LuAg2MnO4 (C2/m)

LuAg2MnO4 was built from LuAg2FeO4 (C2/m; itself made from LuAgO2 by substitution) by replacing Fe by Mn.

Structure relaxed by PBE in the program VASP. Relaxed separately: the machine-learned potential SevenNet-0.

Computing times, on virtual CPUs of a shared server
Method | k-points | One run
PBE (VASP) | 10×6×10 | 3.7 min on 8 CPUs
SevenNet-0 | n/a | under 1 s on 1 CPU
One run is the wall time to compute the 8-atom cell from scratch, at fixed geometry with those k-points, plus any analysis of its bands, orbitals and charges, which differs between methods.

A machine-learned potential finds that this structure, once disturbed, distorts and gains at least 16 meV per atom. The density of states is a broadened average over interpolated bands, and can be 20% or more from the value at the Fermi level itself. PBE often misses the gap of magnetic compounds like this one. The formation energy's elemental references include antiferromagnetic fcc Mn. PBE (VASP): With the Lu_3 pseudopotential, Lu's bonds to O and F come out up to about 1% shorter than in all-electron runs with the same functional, and volumes up to 4% smaller. The spins were started parallel, and another order may lie lower.

The crystal is monoclinic, C2/m (No. 12), with a = 12.593 Å, b = 3.306 Å, c = 5.479 Å, β = 97.3°. Its sites are O 4i (0.0803, 0, 0.217), 4i (0.4160, 0, 0.327); Mn 2c (0, 0, 1/2); Ag 4i (0.2493, 0, 0.262); Lu 2b (0, 1/2, 0).

At 0 K, SevenNet-0 finds it unstable, with imaginary vibration at the zone centre (down to 192i cm⁻¹).

Property | PBE | SevenNet-0
Formation energy (eV/atom) | −1.719 | n/a
Spin moment per atom (μB) | 0.50 | n/a
Volume per atom (Å³) | 14.14 | 14.43
Density of states at E_F (states/eV per atom) | 0.15 | n/a

It has no band gap in PBE, and the states at the Fermi level are mainly Mn d and O p.